Relaxed structures: Cu2ZnSnSe4

In Cu2ZnSnSe4, one Cu atom in 8 (site 1 of 2) was replaced by Mg, Pd or Pb. All runs used one cell of 32 atoms, in which the atoms and the lattice relaxed.

Mg substituting for Cu (site 1 of 2) in Cu2ZnSnSe4 (I-4), 1 in 8, relaxed in PBE (VASP):
{"group": "I-4", "cell": {"a": 8.236, "c": 23.15}, "sites": [["Cu", "2a", 0, 0, 0], ["Cu", "2b", 0, 0, 0.5], ["Cu", "2c", 0, 0.5, 0.25], ["Cu", "8g", 0.2448, 0.2502, 0.1234], ["Mg", "2d", 0, 0.5, 0.75], ["Se", "8g", 0.0147, 0.2416, 0.6864], ["Se", "8g", 0.0173, 0.7533, 0.4415], ["Se", "8g", 0.0175, 0.2555, 0.1905], ["Se", "8g", 0.0177, 0.755, 0.9408], ["Sn", "8g", 0.2427, 0.7491, 0.1225], ["Zn", "4e", 0, 0, 0.2476], ["Zn", "4f", 0, 0.5, 0.5008]]}

Pd substituting for Cu (site 1 of 2) in Cu2ZnSnSe4 (I-4), 1 in 8, relaxed in PBE (VASP):
{"group": "I-4", "cell": {"a": 8.145, "c": 23.32}, "sites": [["Cu", "2a", 0, 0, 0], ["Cu", "2b", 0, 0, 0.5], ["Cu", "2c", 0, 0.5, 0.25], ["Cu", "8g", 0.2466, 0.2518, 0.1241], ["Pd", "2d", 0, 0.5, 0.75], ["Se", "8g", 0.0129, 0.2548, 0.1902], ["Se", "8g", 0.0133, 0.7563, 0.9393], ["Se", "8g", 0.0164, 0.7522, 0.4418], ["Se", "8g", 0.0176, 0.2502, 0.6877], ["Sn", "8g", 0.2462, 0.2496, 0.3757], ["Zn", "4e", 0, 0, 0.2501], ["Zn", "4f", 0, 0.5, 0.5021]]}

Pb substituting for Cu (site 1 of 2) in Cu2ZnSnSe4 (I-4), 1 in 8, relaxed in PBE (VASP):
{"group": "I-4", "cell": {"a": 8.308, "c": 23.353}, "sites": [["Cu", "2a", 0, 0, 0], ["Cu", "2b", 0, 0, 0.5], ["Cu", "2c", 0, 0.5, 0.25], ["Cu", "8g", 0.2344, 0.2526, 0.1208], ["Pb", "2d", 0, 0.5, 0.75], ["Se", "8g", 0.0149, 0.7582, 0.9399], ["Se", "8g", 0.0159, 0.2178, 0.6769], ["Se", "8g", 0.0165, 0.2554, 0.191], ["Se", "8g", 0.0187, 0.748, 0.445], ["Sn", "8g", 0.2384, 0.7426, 0.1204], ["Zn", "4e", 0, 0, 0.2486], ["Zn", "4f", 0, 0.5, 0.5048]]}
